Computed properties of IrPtGeSi (Pmc21)

The starting structure is that of PtSi (Pnma), with 1/2 of the Pt replaced by Ir and 1/2 of the Si replaced by Ge in one ordered arrangement.

Method
We optimised the atoms and lattice with plane-wave PBEsol, keeping the symmetry. For comparison we relaxed it with the machine-learned potential MACE-MPA-0.

Computing times, on virtual CPUs of a shared Intel Xeon (Granite Rapids) server
Method | k-points | One run
PBEsol | 10×6×6 | 2.9 min on 1 CPU
r2SCAN+SOC | 10×6×6 | 9.8 min on 2 CPUs
MACE-MPA-0 | n/a | under 1 s on 1 CPU
One run is the wall time to compute the 8-atom cell from scratch, at fixed geometry with those k-points, plus any analysis of its bands, orbitals and charges, which differs between methods.

The density of states is a broadened average over interpolated bands, and can be 20% or more from the value at the Fermi level itself.

Structure
The crystal is orthorhombic (Pmc21). Its primitive cell in extended XYZ format, in Å:
8
Lattice="3.6171 0 0 0 6.0828 0 0 0 5.4926" pbc="T T T"
Si 0 4.118 3.738
Si 0 1.965 0.991
Ge 1.809 5.126 1.732
Ge 1.809 0.957 4.478
Ir 0 0.345 2.751
Ir 0 5.738 0.004
Pt 1.809 2.76 2.765
Pt 1.809 3.323 0.019

Stability
At 0 K, PBEsol finds no imaginary vibration at the zone centre.

Properties
Property | PBEsol | MACE-MPA-0
Formation energy (eV/atom) | −0.604 | −0.541
Volume per atom (Å³) | 15.11 | 15.51
Bulk modulus (GPa) | 202 | 195
Density of states at E_F (states/eV per atom) | 0.15 | n/a
Shear modulus (GPa) | 92 | 72
Highest phonon at Γ (cm⁻¹) | 400 | 369

It has no band gap in PBEsol.